Relaxed structures: MgCd2SSe2

In MgCd2SSe2, every Cd atom was replaced by Zn or Hg. Each began in the structure of MgCd2SSe2, and the atoms and the lattice relaxed within its symmetry.

MgCd2SSe2 (P3m1), relaxed in BEEF-vdW (VASP):
{"group": "P3m1", "cell": {"a": 3.97, "c": 9.765}, "sites": [["Cd", "1a", 0, 0, 0.9884], ["Cd", "1c", "2/3", "1/3", 0.3394], ["Mg", "1b", "1/3", "2/3", 0.6773], ["S", "1c", "2/3", "1/3", 0.8197], ["Se", "1a", 0, 0, 0.5142], ["Se", "1b", "1/3", "2/3", 0.161]]}

MgCd2SSe2 (P3m1), relaxed in r2SCAN0 (VASP):
{"group": "P3m1", "cell": {"a": 3.894, "c": 9.581}, "sites": [["Cd", "1a", 0, 0, 0.9888], ["Cd", "1c", "2/3", "1/3", 0.3382], ["Mg", "1b", "1/3", "2/3", 0.6757], ["S", "1c", "2/3", "1/3", 0.8227], ["Se", "1a", 0, 0, 0.5127], ["Se", "1b", "1/3", "2/3", 0.1619]]}

MgZn2SSe2 (P3m1), unstable to distortion according to a learned potential, relaxed in r2SCAN (VASP):
{"group": "P3m1", "cell": {"a": 3.737, "c": 9.142}, "sites": [["Mg", "1b", "1/3", "2/3", 0.678], ["S", "1c", "2/3", "1/3", 0.8362], ["Se", "1a", 0, 0, 0.4955], ["Se", "1b", "1/3", "2/3", 0.1602], ["Zn", "1a", 0, 0, 0.9962], ["Zn", "1c", "2/3", "1/3", 0.3338]]}

MgZn2SSe2 (P3m1), unstable to distortion according to a learned potential, relaxed in PBEsol (VASP):
{"group": "P3m1", "cell": {"a": 3.711, "c": 9.095}, "sites": [["Mg", "1b", "1/3", "2/3", 0.6781], ["S", "1c", "2/3", "1/3", 0.8389], ["Se", "1a", 0, 0, 0.4946], ["Se", "1b", "1/3", "2/3", 0.1608], ["Zn", "1a", 0, 0, 0.9949], ["Zn", "1c", "2/3", "1/3", 0.3327]]}

MgZn2SSe2 (P3m1), unstable to distortion according to a learned potential, relaxed in BEEF-vdW (VASP):
{"group": "P3m1", "cell": {"a": 3.8, "c": 9.3}, "sites": [["Mg", "1b", "1/3", "2/3", 0.6816], ["S", "1c", "2/3", "1/3", 0.8306], ["Se", "1a", 0, 0, 0.4948], ["Se", "1b", "1/3", "2/3", 0.1569], ["Zn", "1a", 0, 0, 0.9983], ["Zn", "1c", "2/3", "1/3", 0.3377]]}

MgZn2SSe2 (P3m1), unstable to distortion according to a learned potential, relaxed in r2SCAN0 (VASP):
{"group": "P3m1", "cell": {"a": 3.723, "c": 9.122}, "sites": [["Mg", "1b", "1/3", "2/3", 0.6776], ["S", "1c", "2/3", "1/3", 0.8361], ["Se", "1a", 0, 0, 0.4961], ["Se", "1b", "1/3", "2/3", 0.1604], ["Zn", "1a", 0, 0, 0.9958], ["Zn", "1c", "2/3", "1/3", 0.334]]}

MgHg2SSe2 (P3m1), unstable to distortion according to a learned potential, relaxed in PBEsol (VASP):
{"group": "P3m1", "cell": {"a": 3.918, "c": 9.635}, "sites": [["Hg", "1a", 0, 0, 0.9892], ["Hg", "1c", "2/3", "1/3", 0.3383], ["Mg", "1b", "1/3", "2/3", 0.6798], ["S", "1c", "2/3", "1/3", 0.8172], ["Se", "1a", 0, 0, 0.5139], ["Se", "1b", "1/3", "2/3", 0.1615]]}

MgHg2SSe2 (P3m1), unstable to distortion according to a learned potential, relaxed in BEEF-vdW (VASP):
{"group": "P3m1", "cell": {"a": 4.015, "c": 9.962}, "sites": [["Hg", "1a", 0, 0, 0.9897], ["Hg", "1c", "2/3", "1/3", 0.3417], ["Mg", "1b", "1/3", "2/3", 0.682], ["S", "1c", "2/3", "1/3", 0.8099], ["Se", "1a", 0, 0, 0.5167], ["Se", "1b", "1/3", "2/3", 0.16]]}

MgHg2SSe2 (P3m1), held on the lattice of MgCd2SSe2, relaxed in r2SCAN (VASP):
{"group": "P3m1", "cell": {"a": 3.916, "c": 9.611}, "sites": [["Hg", "1a", 0, 0, 0.9889], ["Hg", "1c", "2/3", "1/3", 0.3394], ["Mg", "1b", "1/3", "2/3", 0.6785], ["S", "1c", "2/3", "1/3", 0.8155], ["Se", "1a", 0, 0, 0.5164], ["Se", "1b", "1/3", "2/3", 0.1613]]}

MgHg2SSe2 (P3m1), held on the lattice of MgCd2SSe2, relaxed in PBEsol (VASP):
{"group": "P3m1", "cell": {"a": 3.889, "c": 9.52}, "sites": [["Hg", "1a", 0, 0, 0.9885], ["Hg", "1c", "2/3", "1/3", 0.3384], ["Mg", "1b", "1/3", "2/3", 0.6793], ["S", "1c", "2/3", "1/3", 0.8171], ["Se", "1a", 0, 0, 0.515], ["Se", "1b", "1/3", "2/3", 0.1617]]}

MgHg2SSe2 (P3m1), held on the lattice of MgCd2SSe2, relaxed in BEEF-vdW (VASP):
{"group": "P3m1", "cell": {"a": 3.971, "c": 9.763}, "sites": [["Hg", "1a", 0, 0, 0.988], ["Hg", "1c", "2/3", "1/3", 0.3409], ["Mg", "1b", "1/3", "2/3", 0.6802], ["S", "1c", "2/3", "1/3", 0.8114], ["Se", "1a", 0, 0, 0.5185], ["Se", "1b", "1/3", "2/3", 0.1609]]}
